Crystal record: BeHg4Se5 (I-4)

The starting structure is a calculated one, made by putting other elements into a structure from the Materials Project or the Crystallography Open Database and relaxing it with the learned potential PET-OMat.

How was it computed?
We optimised the atoms and lattice with plane-wave r2SCAN in our DFT code, keeping the symmetry. For comparison we relaxed it with PBEsol (our DFT code), the machine-learned potential PET-OMat-S and rMS-RPBEl (VASP).

Computing times, on virtual CPUs of a shared AMD EPYC server
Method | k-points | One run
r2SCAN (our DFT code) | 5×5×5 | 94 s on 1 CPU
r2SCAN (VASP) | 5×5×5 | not given
PBEsol (our DFT code) | 5×5×5 | 58 s on 1 CPU
rMS-RPBEl (VASP) | 5×5×5 | not given
r2SCAN+SOC (our DFT code) | 5×5×5 | 56 s on 4 CPUs
HSE06 (VASP) | 2×2×2 | not given
HSE06 (our DFT code) | 2×2×2 | 69 s on 1 CPU
PET-OMat-S | n/a | under 1 s on 1 CPU
One run is the wall time to compute the 10-atom cell from scratch, at fixed geometry with those k-points, plus any analysis of its bands, orbitals and charges, which differs between methods. Semilocal runs correct the energies, forces and stresses of HSE06 (VASP) and HSE06 (our DFT code) for a coarse k-mesh, and a single run's time leaves them out.

rMS-RPBEl is a regularised meta-GGA “made simple”, meant for molecules on metals.

Where are the atoms?
data_BeHg4Se5
_symmetry_space_group_name_H-M 'I-4'
_symmetry_Int_Tables_number 82
_cell_length_a 9.395
_cell_length_b 9.395
_cell_length_c 5.987
_cell_angle_alpha 90
_cell_angle_beta 90
_cell_angle_gamma 90
loop_
_atom_site_label
_atom_site_fract_x
_atom_site_fract_y
_atom_site_fract_z
Be1 0 0 0
Se1 0.5 0 0.25
Se2 0.0842 0.1797 0.2116
Hg1 0.6013 0.2123 0.0017

Be has 4 Se at 2.25 Å; Hg has 4 Se at 2.66 to 2.70 Å.

What is known of its stability?
At 0 K, PBEsol finds no imaginary vibration at the zone centre.

What does the calculation predict?
Formation energy (eV/atom): r2SCAN gives −0.372, PBEsol gives −0.308, PET-OMat-S gives −0.293, rMS-RPBEl gives −0.264
Bulk modulus (GPa): PBEsol gives 56, PET-OMat-S gives 46
Shear modulus (GPa): PBEsol gives 19, PET-OMat-S gives 18